Relaxed structures: CaZrAl2Pb2

Films of CaZrAl2Pb2 with (100) faces were cut to different thicknesses. Each has the bulk's composition, and bare surfaces. The in-plane lattice was held at the bulk's, and all atoms relaxed.

The (100) surface of CaZrAl2Pb2 (I4mm), 4.3 Å film, relaxed in LDA (Quantum ESPRESSO):
12
Lattice="14.6768 0 0 0 4.2605 0 0 0 15.13" pbc="T T F"
Pb 9.274 2.13 5.706
Ca 12.518 2.13 6.322
Al 7.145 0 6.44
Pb 5.162 2.13 6.395
Al 0.315 0 6.953
Zr 2.278 2.13 7.407
Zr 9.616 0 7.723
Al 7.654 2.13 8.177
Pb 12.5 0 8.735
Al 14.483 2.13 8.69
Ca 5.179 0 8.808
Pb 1.936 0 9.424

The (100) surface of CaZrAl2Pb2 (I4mm), 6.4 Å film, relaxed in LDA (Quantum ESPRESSO):
18
Lattice="14.6768 0 0 0 4.2605 0 0 0 17.2601" pbc="T T F"
Pb 5.28 2.13 6.224
Ca 12.546 2.13 6.319
Pb 9.341 2.13 6.38
Al 0.16 0 6.554
Al 7.32 0 6.678
Zr 2.113 2.13 6.716
Pb 2.218 0 8.63
Ca 5.07 0 8.63
Zr 9.435 0 8.63
Pb 12.552 0 8.63
Al 7.299 2.13 8.63
Al 14.66 2.13 8.63
Zr 2.113 2.13 10.544
Al 7.32 0 10.582
Al 0.16 0 10.706
Pb 9.341 2.13 10.88
Ca 12.546 2.13 10.941
Pb 5.28 2.13 11.036

The (100) surface of CaZrAl2Pb2 (I4mm), 8.5 Å film, relaxed in LDA (Quantum ESPRESSO):
24
Lattice="14.6768 0 0 0 4.2605 0 0 0 19.3901" pbc="T T F"
Ca 12.591 2.13 6.113
Pb 5.324 2.13 6.317
Pb 9.348 2.13 6.293
Al 0.209 0 6.596
Al 7.334 0 6.669
Zr 2.145 2.13 6.804
Pb 12.459 0 8.358
Al 14.616 2.13 8.542
Al 7.343 2.13 8.6
Pb 2.234 0 8.728
Ca 5.117 0 8.74
Zr 9.339 0 8.697
Zr 2.001 2.13 10.693
Pb 9.573 2.13 10.662
Ca 12.455 2.13 10.65
Al 0.004 0 10.79
Al 7.277 0 10.848
Pb 5.121 2.13 11.032
Zr 9.484 0 12.586
Al 14.672 2.13 12.721
Al 7.548 2.13 12.794
Pb 2.01 0 13.097
Pb 12.663 0 13.073
Ca 5.253 0 13.277
